Relaxed structures: RhCo5Al6

In RhCo5Al6, one Al atom in 24 (site 1 of 3) was replaced by Zn, In or Sn. All runs used one cell of 48 atoms, in which the atoms and the lattice relaxed.

RhCo5Al6 (P4/mmm), relaxed in r2SCAN:
{"group": "P4/mmm", "cell": {"a": 2.854, "c": 17.093}, "sites": [["Al", "2g", 0, 0, 0.0907], ["Al", "2g", 0, 0, 0.254], ["Al", "2g", 0, 0, 0.418], ["Co", "1d", 0.5, 0.5, 0.5], ["Co", "2h", 0.5, 0.5, 0.1719], ["Co", "2h", 0.5, 0.5, 0.3359], ["Rh", "1c", 0.5, 0.5, 0]]}

Zn substituting for Al (site 1 of 3) in RhCo5Al6 (P4/mmm), 1 in 24, relaxed in r2SCAN:
{"group": "I4mm", "cell": {"a": 5.708, "c": 34.187}, "sites": [["Al", "2a", 0, 0, 0.0454], ["Al", "2a", 0, 0, 0.1271], ["Al", "2a", 0, 0, 0.2095], ["Al", "2a", 0, 0, 0.3725], ["Al", "2a", 0, 0, 0.4546], ["Al", "2a", 0, 0, 0.5454], ["Al", "2a", 0, 0, 0.6271], ["Al", "2a", 0, 0, 0.7092], ["Al", "2a", 0, 0, 0.791], ["Al", "2a", 0, 0, 0.8728], ["Al", "2a", 0, 0, 0.9546], ["Al", "4b", 0, 0.5, 0.0454], ["Al", "4b", 0, 0.5, 0.1271], ["Al", "4b", 0, 0.5, 0.2091], ["Al", "4b", 0, 0.5, 0.291], ["Al", "4b", 0, 0.5, 0.3729], ["Al", "4b", 0, 0.5, 0.4546], ["Co", "8c", 0.2484, 0.2484, 0.8323], ["Co", "8c", 0.2485, 0.2485, 0.7498], ["Co", "8c", 0.2499, 0.2499, 0.1679], ["Co", "8c", 0.2499, 0.2499, 0.4141], ["Co", "8c", 0.25, 0.25, 0.0859], ["Rh", "8c", 0.25, 0.25, 0.5], ["Zn", "2a", 0, 0, 0.291]]}

Zn substituting for Al (site 1 of 3) in RhCo5Al6 (P4/mmm), 1 in 24, relaxed in PBEsol:
{"group": "I4mm", "cell": {"a": 5.707, "c": 34.132}, "sites": [["Al", "2a", 0, 0, 0.0454], ["Al", "2a", 0, 0, 0.1271], ["Al", "2a", 0, 0, 0.2095], ["Al", "2a", 0, 0, 0.3725], ["Al", "2a", 0, 0, 0.4546], ["Al", "2a", 0, 0, 0.5454], ["Al", "2a", 0, 0, 0.6271], ["Al", "2a", 0, 0, 0.7092], ["Al", "2a", 0, 0, 0.791], ["Al", "2a", 0, 0, 0.8728], ["Al", "2a", 0, 0, 0.9546], ["Al", "4b", 0, 0.5, 0.0454], ["Al", "4b", 0, 0.5, 0.1271], ["Al", "4b", 0, 0.5, 0.2091], ["Al", "4b", 0, 0.5, 0.291], ["Al", "4b", 0, 0.5, 0.3729], ["Al", "4b", 0, 0.5, 0.4546], ["Co", "8c", 0.2487, 0.2487, 0.7498], ["Co", "8c", 0.2488, 0.2488, 0.8322], ["Co", "8c", 0.2499, 0.2499, 0.4141], ["Co", "8c", 0.2499, 0.2499, 0.1679], ["Co", "8c", 0.25, 0.25, 0.586], ["Rh", "8c", 0.25, 0.25, 0], ["Zn", "2a", 0, 0, 0.291]]}

In substituting for Al (site 1 of 3) in RhCo5Al6 (P4/mmm), 1 in 24, relaxed in r2SCAN:
{"group": "I4mm", "cell": {"a": 5.734, "c": 34.328}, "sites": [["Al", "2a", 0, 0, 0.0453], ["Al", "2a", 0, 0, 0.1263], ["Al", "2a", 0, 0, 0.2075], ["Al", "2a", 0, 0, 0.3745], ["Al", "2a", 0, 0, 0.4554], ["Al", "2a", 0, 0, 0.5453], ["Al", "2a", 0, 0, 0.6263], ["Al", "2a", 0, 0, 0.7075], ["Al", "2a", 0, 0, 0.791], ["Al", "2a", 0, 0, 0.8745], ["Al", "2a", 0, 0, 0.9554], ["Al", "4b", 0, 0.5, 0.0453], ["Al", "4b", 0, 0.5, 0.1264], ["Al", "4b", 0, 0.5, 0.208], ["Al", "4b", 0, 0.5, 0.291], ["Al", "4b", 0, 0.5, 0.374], ["Al", "4b", 0, 0.5, 0.4553], ["Co", "8c", 0.2439, 0.2439, 0.7484], ["Co", "8c", 0.2439, 0.2439, 0.8336], ["Co", "8c", 0.2499, 0.2499, 0.415], ["Co", "8c", 0.2499, 0.2499, 0.167], ["Co", "8c", 0.25, 0.25, 0.0856], ["In", "2a", 0, 0, 0.291], ["Rh", "8c", 0.25, 0.25, 0.5003]]}

In substituting for Al (site 1 of 3) in RhCo5Al6 (P4/mmm), 1 in 24, relaxed in PBEsol:
{"group": "I4mm", "cell": {"a": 5.731, "c": 34.279}, "sites": [["Al", "2a", 0, 0, 0.0453], ["Al", "2a", 0, 0, 0.1263], ["Al", "2a", 0, 0, 0.2076], ["Al", "2a", 0, 0, 0.3744], ["Al", "2a", 0, 0, 0.4553], ["Al", "2a", 0, 0, 0.5453], ["Al", "2a", 0, 0, 0.6264], ["Al", "2a", 0, 0, 0.7075], ["Al", "2a", 0, 0, 0.791], ["Al", "2a", 0, 0, 0.8745], ["Al", "2a", 0, 0, 0.9553], ["Al", "4b", 0, 0.5, 0.0453], ["Al", "4b", 0, 0.5, 0.1264], ["Al", "4b", 0, 0.5, 0.208], ["Al", "4b", 0, 0.5, 0.291], ["Al", "4b", 0, 0.5, 0.374], ["Al", "4b", 0, 0.5, 0.4552], ["Co", "8c", 0.2439, 0.2439, 0.7484], ["Co", "8c", 0.2439, 0.2439, 0.8336], ["Co", "8c", 0.2498, 0.2498, 0.415], ["Co", "8c", 0.2498, 0.2498, 0.167], ["Co", "8c", 0.25, 0.25, 0.0856], ["In", "2a", 0, 0, 0.291], ["Rh", "8c", 0.25, 0.25, 0.5003]]}

Sn substituting for Al (site 1 of 3) in RhCo5Al6 (P4/mmm), 1 in 24, spin-polarized, relaxed in r2SCAN (doubtful):
{"group": "I4mm", "cell": {"a": 5.783, "c": 34.048}, "sites": [["Al", "2a", 0, 0, 0.0455], ["Al", "2a", 0, 0, 0.1263], ["Al", "2a", 0, 0, 0.2071], ["Al", "2a", 0, 0, 0.375], ["Al", "2a", 0, 0, 0.4552], ["Al", "2a", 0, 0, 0.5455], ["Al", "2a", 0, 0, 0.6264], ["Al", "2a", 0, 0, 0.7078], ["Al", "2a", 0, 0, 0.791], ["Al", "2a", 0, 0, 0.8743], ["Al", "2a", 0, 0, 0.9551], ["Al", "4b", 0, 0.5, 0.0455], ["Al", "4b", 0, 0.5, 0.1265], ["Al", "4b", 0, 0.5, 0.2081], ["Al", "4b", 0, 0.5, 0.291], ["Al", "4b", 0, 0.5, 0.3739], ["Al", "4b", 0, 0.5, 0.455], ["Co", "8c", 0.2455, 0.2455, 0.8333], ["Co", "8c", 0.2455, 0.2455, 0.7488], ["Co", "8c", 0.2499, 0.2499, 0.6671], ["Co", "8c", 0.2499, 0.2499, 0.9148], ["Co", "8c", 0.25, 0.25, 0.5857], ["Rh", "8c", 0.25, 0.25, 0.0003], ["Sn", "2a", 0, 0, 0.291]]}

Sn substituting for Al (site 1 of 3) in RhCo5Al6 (P4/mmm), 1 in 24, spin-polarized, relaxed in PBEsol:
{"group": "I4mm", "cell": {"a": 5.738, "c": 34.209}, "sites": [["Al", "2a", 0, 0, 0.0453], ["Al", "2a", 0, 0, 0.1263], ["Al", "2a", 0, 0, 0.2072], ["Al", "2a", 0, 0, 0.3749], ["Al", "2a", 0, 0, 0.4553], ["Al", "2a", 0, 0, 0.5453], ["Al", "2a", 0, 0, 0.6264], ["Al", "2a", 0, 0, 0.7077], ["Al", "2a", 0, 0, 0.791], ["Al", "2a", 0, 0, 0.8743], ["Al", "2a", 0, 0, 0.9553], ["Al", "4b", 0, 0.5, 0.0453], ["Al", "4b", 0, 0.5, 0.1265], ["Al", "4b", 0, 0.5, 0.2081], ["Al", "4b", 0, 0.5, 0.291], ["Al", "4b", 0, 0.5, 0.3739], ["Al", "4b", 0, 0.5, 0.4552], ["Co", "8c", 0.2455, 0.2455, 0.8333], ["Co", "8c", 0.2455, 0.2455, 0.7488], ["Co", "8c", 0.2499, 0.2499, 0.6672], ["Co", "8c", 0.2499, 0.2499, 0.9148], ["Co", "8c", 0.25, 0.25, 0.5857], ["Rh", "8c", 0.25, 0.25, 0.0003], ["Sn", "2a", 0, 0, 0.291]]}
